Orthorhombic Mg3Zr2TiPd6 from first principles

This crystal was modelled from MgZrPd2 (Fm-3m) by replacing 33.3% of the Zr by Ti in an ordered pattern.

Method
We optimised the atoms and lattice with plane-wave r2SCAN, keeping the symmetry. We then ran the hybrid HISS on the result. For comparison we relaxed it with the hybrid HSE06 and the machine-learned potential PET-MAD-S 1.6.

Computing times, on virtual CPUs of a shared Intel Xeon server
Method | k-points | One run
r2SCAN | 10×10×10 | 3.1 min on 8 CPUs
r2SCAN+SOC | 10×10×10 | 6.2 min on 8 CPUs
HISS | 10×10×10 | 9.6 min on 16 CPUs
HSE06 | 10×10×10 | 7.4 min on 16 CPUs
PET-MAD-S 1.6 | n/a | under 1 s on 1 CPU
One run is the wall time to compute the 12-atom cell from scratch, at fixed geometry with those k-points, plus any analysis of its bands, orbitals and charges, which differs between methods.

HSE06 tends to make a metal's bands too wide and its moments too large, so a GGA is often nearer to measurement. HISS tends to make a metal's bands too wide and its moments too large, so a GGA is often nearer to measurement. HISS is a doubly range-separated hybrid on PBE, with exact exchange only at middle range. The density of states is a broadened average over interpolated bands, and can be 20% or more from the value at the Fermi level itself.

Structure
The crystal is orthorhombic (Immm). Its primitive cell in POSCAR format:
Mg3Zr2TiPd6
1.0
0 -3.2224 3.2224
-6.4523 0 0
3.2261 -6.4444 -3.222
Mg Ti Zr Pd
3 1 2 6
Direct
0.0021 0.9979 0.9958
0.3333 0.6667 0.3333
0.6646 0.3354 0.6709
0.3333 0.1667 0.3333
0.6686 0.8314 0.6629
0.9981 0.5019 0.0038
0.172 0.5691 0.6561
0.4947 0.2464 0.0106
0.8333 0.9314 0.3333
0.4947 0.7642 0.0106
0.8333 0.4019 0.3333
0.172 0.087 0.6561

Properties
Property | r2SCAN | HSE06 | PET-MAD-S 1.6 | HISS
Formation energy (eV/atom) | −0.675 | −0.773 | −0.660 | n/a
Volume per atom (Å³) | 16.75 | 16.74 | 16.79 | n/a
Bulk modulus (GPa) | n/a | n/a | 112 | n/a
Density of states within 0.4 eV of E_F (states/eV per atom) | 0.67 | 0.55 | n/a | 0.52

It has no band gap in r2SCAN, and the states at the Fermi level are mainly Zr d, Ti d and Pd d. It has none in HISS or HSE06 either.

Stability
At 0 K, r2SCAN finds no imaginary vibration at the zone centre.